Relaxed structures: InGa3PSb3

A uniaxial stress strained InGa3PSb3 along [0001]. Positive strain is tensile. Indices refer to the conventional cell of the ordered crystal (P3m1). The atoms and the rest of the lattice relaxed, so that the only stress is the imposed one.

InGa3PSb3 (P3m1), relaxed in PBEsol (VASP):
{"group": "P3m1", "cell": {"a": 4.262, "c": 14.129}, "sites": [["Ga", "1b", "1/3", "2/3", 0.0221], ["Ga", "1b", "1/3", "2/3", 0.4883], ["Ga", "1c", "2/3", "1/3", 0.2353], ["In", "1c", "2/3", "1/3", 0.7586], ["P", "1b", "1/3", "2/3", 0.1902], ["Sb", "1b", "1/3", "2/3", 0.6749], ["Sb", "1c", "2/3", "1/3", 0.4241], ["Sb", "1c", "2/3", "1/3", 0.9563]]}

InGa3PSb3 (P3m1), relaxed in rVV10+SOC (our DFT code):
{"group": "P3m1", "cell": {"a": 4.353, "c": 14.442}, "sites": [["Ga", "1b", "1/3", "2/3", 0.0221], ["Ga", "1b", "1/3", "2/3", 0.4882], ["Ga", "1c", "2/3", "1/3", 0.2356], ["In", "1c", "2/3", "1/3", 0.7587], ["P", "1b", "1/3", "2/3", 0.1897], ["Sb", "1b", "1/3", "2/3", 0.675], ["Sb", "1c", "2/3", "1/3", 0.4243], ["Sb", "1c", "2/3", "1/3", 0.9562]]}

InGa3PSb3 (P3m1), relaxed in GAM (VASP):
{"group": "P3m1", "cell": {"a": 4.396, "c": 14.554}, "sites": [["Ga", "1b", "1/3", "2/3", 0.0227], ["Ga", "1b", "1/3", "2/3", 0.4883], ["Ga", "1c", "2/3", "1/3", 0.2356], ["In", "1c", "2/3", "1/3", 0.7579], ["P", "1b", "1/3", "2/3", 0.1886], ["Sb", "1b", "1/3", "2/3", 0.676], ["Sb", "1c", "2/3", "1/3", 0.4244], ["Sb", "1c", "2/3", "1/3", 0.9564]]}

InGa3PSb3 (P3m1), relaxed in r2SCAN+rVV10 (our DFT code):
{"group": "P3m1", "cell": {"a": 4.258, "c": 14.144}, "sites": [["Ga", "1b", "1/3", "2/3", 0.0219], ["Ga", "1b", "1/3", "2/3", 0.4886], ["Ga", "1c", "2/3", "1/3", 0.2362], ["In", "1c", "2/3", "1/3", 0.7584], ["P", "1b", "1/3", "2/3", 0.1899], ["Sb", "1b", "1/3", "2/3", 0.6745], ["Sb", "1c", "2/3", "1/3", 0.4244], ["Sb", "1c", "2/3", "1/3", 0.9559]]}

InGa3PSb3 (P3m1), relaxed in HSE12+SOC (our DFT code):
{"group": "P3m1", "cell": {"a": 4.271, "c": 14.168}, "sites": [["Ga", "1b", "1/3", "2/3", 0.0214], ["Ga", "1b", "1/3", "2/3", 0.4888], ["Ga", "1c", "2/3", "1/3", 0.2362], ["In", "1c", "2/3", "1/3", 0.7581], ["P", "1b", "1/3", "2/3", 0.1896], ["Sb", "1b", "1/3", "2/3", 0.6753], ["Sb", "1c", "2/3", "1/3", 0.4248], ["Sb", "1c", "2/3", "1/3", 0.9556]]}

InGa3PSb3 (P3m1), -1% uniaxial strain along [0001], relaxed in r2SCAN (our DFT code):
{"group": "P3m1", "cell": {"a": 4.288, "c": 14.054}, "sites": [["Ga", "1b", "1/3", "2/3", 0.0213], ["Ga", "1b", "1/3", "2/3", 0.4881], ["Ga", "1c", "2/3", "1/3", 0.236], ["In", "1c", "2/3", "1/3", 0.7577], ["P", "1b", "1/3", "2/3", 0.1901], ["Sb", "1b", "1/3", "2/3", 0.6752], ["Sb", "1c", "2/3", "1/3", 0.425], ["Sb", "1c", "2/3", "1/3", 0.9563]]}

InGa3PSb3 (P3m1), -1% uniaxial strain along [0001], relaxed in PBEsol (VASP):
{"group": "P3m1", "cell": {"a": 4.271, "c": 13.988}, "sites": [["Ga", "1b", "1/3", "2/3", 0.0217], ["Ga", "1b", "1/3", "2/3", 0.4878], ["Ga", "1c", "2/3", "1/3", 0.2349], ["In", "1c", "2/3", "1/3", 0.7582], ["P", "1b", "1/3", "2/3", 0.1908], ["Sb", "1b", "1/3", "2/3", 0.6752], ["Sb", "1c", "2/3", "1/3", 0.4245], ["Sb", "1c", "2/3", "1/3", 0.9567]]}

InGa3PSb3 (P3m1), -1% uniaxial strain along [0001], relaxed in rVV10+SOC (our DFT code):
{"group": "P3m1", "cell": {"a": 4.362, "c": 14.298}, "sites": [["Ga", "1b", "1/3", "2/3", 0.0217], ["Ga", "1b", "1/3", "2/3", 0.4878], ["Ga", "1c", "2/3", "1/3", 0.2353], ["In", "1c", "2/3", "1/3", 0.7582], ["P", "1b", "1/3", "2/3", 0.1902], ["Sb", "1b", "1/3", "2/3", 0.6754], ["Sb", "1c", "2/3", "1/3", 0.4247], ["Sb", "1c", "2/3", "1/3", 0.9565]]}

InGa3PSb3 (P3m1), -1% uniaxial strain along [0001], relaxed in GAM (VASP):
{"group": "P3m1", "cell": {"a": 4.404, "c": 14.405}, "sites": [["Ga", "1b", "1/3", "2/3", 0.0224], ["Ga", "1b", "1/3", "2/3", 0.4879], ["Ga", "1c", "2/3", "1/3", 0.2353], ["In", "1c", "2/3", "1/3", 0.7574], ["P", "1b", "1/3", "2/3", 0.1892], ["Sb", "1b", "1/3", "2/3", 0.6763], ["Sb", "1c", "2/3", "1/3", 0.4247], ["Sb", "1c", "2/3", "1/3", 0.9566]]}

InGa3PSb3 (P3m1), -1% uniaxial strain along [0001], relaxed in r2SCAN+rVV10 (our DFT code):
{"group": "P3m1", "cell": {"a": 4.267, "c": 14.003}, "sites": [["Ga", "1b", "1/3", "2/3", 0.0214], ["Ga", "1b", "1/3", "2/3", 0.4881], ["Ga", "1c", "2/3", "1/3", 0.2359], ["In", "1c", "2/3", "1/3", 0.7579], ["P", "1b", "1/3", "2/3", 0.1904], ["Sb", "1b", "1/3", "2/3", 0.6749], ["Sb", "1c", "2/3", "1/3", 0.4249], ["Sb", "1c", "2/3", "1/3", 0.9563]]}

InGa3PSb3 (P3m1), -1% uniaxial strain along [0001], relaxed in HSE12+SOC (our DFT code):
{"group": "P3m1", "cell": {"a": 4.28, "c": 14.026}, "sites": [["Ga", "1b", "1/3", "2/3", 0.021], ["Ga", "1b", "1/3", "2/3", 0.4883], ["Ga", "1c", "2/3", "1/3", 0.2359], ["In", "1c", "2/3", "1/3", 0.7576], ["P", "1b", "1/3", "2/3", 0.1902], ["Sb", "1b", "1/3", "2/3", 0.6757], ["Sb", "1c", "2/3", "1/3", 0.4253], ["Sb", "1c", "2/3", "1/3", 0.9559]]}

InGa3PSb3 (P3m1), +1% uniaxial strain along [0001], relaxed in r2SCAN (our DFT code):
{"group": "P3m1", "cell": {"a": 4.272, "c": 14.338}, "sites": [["Ga", "1b", "1/3", "2/3", 0.0222], ["Ga", "1b", "1/3", "2/3", 0.489], ["Ga", "1c", "2/3", "1/3", 0.2365], ["In", "1c", "2/3", "1/3", 0.7586], ["P", "1b", "1/3", "2/3", 0.1891], ["Sb", "1b", "1/3", "2/3", 0.6745], ["Sb", "1c", "2/3", "1/3", 0.4242], ["Sb", "1c", "2/3", "1/3", 0.9557]]}

InGa3PSb3 (P3m1), +1% uniaxial strain along [0001], relaxed in PBEsol (VASP):
{"group": "P3m1", "cell": {"a": 4.254, "c": 14.271}, "sites": [["Ga", "1b", "1/3", "2/3", 0.0225], ["Ga", "1b", "1/3", "2/3", 0.4887], ["Ga", "1c", "2/3", "1/3", 0.2356], ["In", "1c", "2/3", "1/3", 0.7592], ["P", "1b", "1/3", "2/3", 0.1897], ["Sb", "1b", "1/3", "2/3", 0.6745], ["Sb", "1c", "2/3", "1/3", 0.4237], ["Sb", "1c", "2/3", "1/3", 0.956]]}

InGa3PSb3 (P3m1), +1% uniaxial strain along [0001], relaxed in rVV10+SOC (our DFT code):
{"group": "P3m1", "cell": {"a": 4.345, "c": 14.587}, "sites": [["Ga", "1b", "1/3", "2/3", 0.0225], ["Ga", "1b", "1/3", "2/3", 0.4887], ["Ga", "1c", "2/3", "1/3", 0.2358], ["In", "1c", "2/3", "1/3", 0.7592], ["P", "1b", "1/3", "2/3", 0.1892], ["Sb", "1b", "1/3", "2/3", 0.6747], ["Sb", "1c", "2/3", "1/3", 0.4239], ["Sb", "1c", "2/3", "1/3", 0.9559]]}

InGa3PSb3 (P3m1), +1% uniaxial strain along [0001], relaxed in GAM (VASP):
{"group": "P3m1", "cell": {"a": 4.39, "c": 14.696}, "sites": [["Ga", "1b", "1/3", "2/3", 0.023], ["Ga", "1b", "1/3", "2/3", 0.4886], ["Ga", "1c", "2/3", "1/3", 0.2357], ["In", "1c", "2/3", "1/3", 0.7583], ["P", "1b", "1/3", "2/3", 0.1881], ["Sb", "1b", "1/3", "2/3", 0.6758], ["Sb", "1c", "2/3", "1/3", 0.4241], ["Sb", "1c", "2/3", "1/3", 0.9563]]}

InGa3PSb3 (P3m1), +1% uniaxial strain along [0001], relaxed in r2SCAN+rVV10 (our DFT code):
{"group": "P3m1", "cell": {"a": 4.25, "c": 14.286}, "sites": [["Ga", "1b", "1/3", "2/3", 0.0223], ["Ga", "1b", "1/3", "2/3", 0.489], ["Ga", "1c", "2/3", "1/3", 0.2365], ["In", "1c", "2/3", "1/3", 0.7588], ["P", "1b", "1/3", "2/3", 0.1894], ["Sb", "1b", "1/3", "2/3", 0.6742], ["Sb", "1c", "2/3", "1/3", 0.424], ["Sb", "1c", "2/3", "1/3", 0.9557]]}

InGa3PSb3 (P3m1), +1% uniaxial strain along [0001], relaxed in HSE12+SOC (our DFT code):
{"group": "P3m1", "cell": {"a": 4.263, "c": 14.309}, "sites": [["Ga", "1b", "1/3", "2/3", 0.0218], ["Ga", "1b", "1/3", "2/3", 0.4892], ["Ga", "1c", "2/3", "1/3", 0.2365], ["In", "1c", "2/3", "1/3", 0.7585], ["P", "1b", "1/3", "2/3", 0.1891], ["Sb", "1b", "1/3", "2/3", 0.675], ["Sb", "1c", "2/3", "1/3", 0.4244], ["Sb", "1c", "2/3", "1/3", 0.9554]]}

InGa3PSb3 (P3m1), +2% uniaxial strain along [0001], relaxed in r2SCAN (our DFT code):
{"group": "P3m1", "cell": {"a": 4.265, "c": 14.48}, "sites": [["Ga", "1b", "1/3", "2/3", 0.0226], ["Ga", "1b", "1/3", "2/3", 0.4893], ["Ga", "1c", "2/3", "1/3", 0.2367], ["In", "1c", "2/3", "1/3", 0.7589], ["P", "1b", "1/3", "2/3", 0.1887], ["Sb", "1b", "1/3", "2/3", 0.6742], ["Sb", "1c", "2/3", "1/3", 0.4239], ["Sb", "1c", "2/3", "1/3", 0.9555]]}

InGa3PSb3 (P3m1), +2% uniaxial strain along [0001], relaxed in PBEsol (VASP):
{"group": "P3m1", "cell": {"a": 4.246, "c": 14.412}, "sites": [["Ga", "1b", "1/3", "2/3", 0.0229], ["Ga", "1b", "1/3", "2/3", 0.489], ["Ga", "1c", "2/3", "1/3", 0.2358], ["In", "1c", "2/3", "1/3", 0.7597], ["P", "1b", "1/3", "2/3", 0.1892], ["Sb", "1b", "1/3", "2/3", 0.6741], ["Sb", "1c", "2/3", "1/3", 0.4233], ["Sb", "1c", "2/3", "1/3", 0.9558]]}

InGa3PSb3 (P3m1), +2% uniaxial strain along [0001], relaxed in rVV10+SOC (our DFT code):
{"group": "P3m1", "cell": {"a": 4.337, "c": 14.731}, "sites": [["Ga", "1b", "1/3", "2/3", 0.0229], ["Ga", "1b", "1/3", "2/3", 0.489], ["Ga", "1c", "2/3", "1/3", 0.2359], ["In", "1c", "2/3", "1/3", 0.7597], ["P", "1b", "1/3", "2/3", 0.1887], ["Sb", "1b", "1/3", "2/3", 0.6744], ["Sb", "1c", "2/3", "1/3", 0.4235], ["Sb", "1c", "2/3", "1/3", 0.9557]]}

InGa3PSb3 (P3m1), +2% uniaxial strain along [0001], relaxed in GAM (VASP):
{"group": "P3m1", "cell": {"a": 4.384, "c": 14.842}, "sites": [["Ga", "1b", "1/3", "2/3", 0.0233], ["Ga", "1b", "1/3", "2/3", 0.4889], ["Ga", "1c", "2/3", "1/3", 0.2357], ["In", "1c", "2/3", "1/3", 0.7587], ["P", "1b", "1/3", "2/3", 0.1876], ["Sb", "1b", "1/3", "2/3", 0.6756], ["Sb", "1c", "2/3", "1/3", 0.4238], ["Sb", "1c", "2/3", "1/3", 0.9562]]}

InGa3PSb3 (P3m1), +2% uniaxial strain along [0001], relaxed in r2SCAN+rVV10 (our DFT code):
{"group": "P3m1", "cell": {"a": 4.243, "c": 14.427}, "sites": [["Ga", "1b", "1/3", "2/3", 0.0227], ["Ga", "1b", "1/3", "2/3", 0.4894], ["Ga", "1c", "2/3", "1/3", 0.2367], ["In", "1c", "2/3", "1/3", 0.7592], ["P", "1b", "1/3", "2/3", 0.1889], ["Sb", "1b", "1/3", "2/3", 0.6739], ["Sb", "1c", "2/3", "1/3", 0.4236], ["Sb", "1c", "2/3", "1/3", 0.9554]]}

InGa3PSb3 (P3m1), +2% uniaxial strain along [0001], relaxed in HSE12 (VASP):
{"group": "P3m1", "cell": {"a": 4.253, "c": 14.431}, "sites": [["Ga", "1b", "1/3", "2/3", 0.0222], ["Ga", "1b", "1/3", "2/3", 0.4895], ["Ga", "1c", "2/3", "1/3", 0.2366], ["In", "1c", "2/3", "1/3", 0.7588], ["P", "1b", "1/3", "2/3", 0.1887], ["Sb", "1b", "1/3", "2/3", 0.6747], ["Sb", "1c", "2/3", "1/3", 0.4241], ["Sb", "1c", "2/3", "1/3", 0.9551]]}

InGa3PSb3 (P3m1), +2% uniaxial strain along [0001], relaxed in HSE12+SOC (our DFT code):
{"group": "P3m1", "cell": {"a": 4.256, "c": 14.451}, "sites": [["Ga", "1b", "1/3", "2/3", 0.0222], ["Ga", "1b", "1/3", "2/3", 0.4895], ["Ga", "1c", "2/3", "1/3", 0.2367], ["In", "1c", "2/3", "1/3", 0.7589], ["P", "1b", "1/3", "2/3", 0.1887], ["Sb", "1b", "1/3", "2/3", 0.6747], ["Sb", "1c", "2/3", "1/3", 0.424], ["Sb", "1c", "2/3", "1/3", 0.9551]]}

InGa3PSb3 (P3m1), +2% uniaxial strain along [0001], other dimensions held, relaxed in r2SCAN (our DFT code):
{"group": "P3m1", "cell": {"a": 4.28, "c": 14.48}, "sites": [["Ga", "1b", "1/3", "2/3", 0.0224], ["Ga", "1b", "1/3", "2/3", 0.4893], ["Ga", "1c", "2/3", "1/3", 0.2367], ["In", "1c", "2/3", "1/3", 0.7587], ["P", "1b", "1/3", "2/3", 0.1887], ["Sb", "1b", "1/3", "2/3", 0.6744], ["Sb", "1c", "2/3", "1/3", 0.4241], ["Sb", "1c", "2/3", "1/3", 0.9556]]}

InGa3PSb3 (P3m1), +2% uniaxial strain along [0001], other dimensions held, relaxed in PBEsol (VASP):
{"group": "P3m1", "cell": {"a": 4.262, "c": 14.412}, "sites": [["Ga", "1b", "1/3", "2/3", 0.0227], ["Ga", "1b", "1/3", "2/3", 0.4889], ["Ga", "1c", "2/3", "1/3", 0.2359], ["In", "1c", "2/3", "1/3", 0.7594], ["P", "1b", "1/3", "2/3", 0.1892], ["Sb", "1b", "1/3", "2/3", 0.6743], ["Sb", "1c", "2/3", "1/3", 0.4236], ["Sb", "1c", "2/3", "1/3", 0.9559]]}

InGa3PSb3 (P3m1), +2% uniaxial strain along [0001], other dimensions held, relaxed in rVV10+SOC (our DFT code):
{"group": "P3m1", "cell": {"a": 4.353, "c": 14.731}, "sites": [["Ga", "1b", "1/3", "2/3", 0.0227], ["Ga", "1b", "1/3", "2/3", 0.4889], ["Ga", "1c", "2/3", "1/3", 0.2359], ["In", "1c", "2/3", "1/3", 0.7594], ["P", "1b", "1/3", "2/3", 0.1887], ["Sb", "1b", "1/3", "2/3", 0.6747], ["Sb", "1c", "2/3", "1/3", 0.4237], ["Sb", "1c", "2/3", "1/3", 0.9558]]}

InGa3PSb3 (P3m1), +2% uniaxial strain along [0001], other dimensions held, relaxed in GAM (VASP):
{"group": "P3m1", "cell": {"a": 4.397, "c": 14.842}, "sites": [["Ga", "1b", "1/3", "2/3", 0.0231], ["Ga", "1b", "1/3", "2/3", 0.4889], ["Ga", "1c", "2/3", "1/3", 0.2357], ["In", "1c", "2/3", "1/3", 0.7585], ["P", "1b", "1/3", "2/3", 0.1875], ["Sb", "1b", "1/3", "2/3", 0.6758], ["Sb", "1c", "2/3", "1/3", 0.424], ["Sb", "1c", "2/3", "1/3", 0.9562]]}

InGa3PSb3 (P3m1), +2% uniaxial strain along [0001], other dimensions held, relaxed in r2SCAN+rVV10 (our DFT code):
{"group": "P3m1", "cell": {"a": 4.258, "c": 14.427}, "sites": [["Ga", "1b", "1/3", "2/3", 0.0225], ["Ga", "1b", "1/3", "2/3", 0.4893], ["Ga", "1c", "2/3", "1/3", 0.2367], ["In", "1c", "2/3", "1/3", 0.759], ["P", "1b", "1/3", "2/3", 0.1889], ["Sb", "1b", "1/3", "2/3", 0.6741], ["Sb", "1c", "2/3", "1/3", 0.4239], ["Sb", "1c", "2/3", "1/3", 0.9555]]}

InGa3PSb3 (P3m1), +2% uniaxial strain along [0001], other dimensions held, relaxed in HSE12+SOC (our DFT code):
{"group": "P3m1", "cell": {"a": 4.271, "c": 14.451}, "sites": [["Ga", "1b", "1/3", "2/3", 0.022], ["Ga", "1b", "1/3", "2/3", 0.4895], ["Ga", "1c", "2/3", "1/3", 0.2366], ["In", "1c", "2/3", "1/3", 0.7587], ["P", "1b", "1/3", "2/3", 0.1887], ["Sb", "1b", "1/3", "2/3", 0.6749], ["Sb", "1c", "2/3", "1/3", 0.4243], ["Sb", "1c", "2/3", "1/3", 0.9552]]}
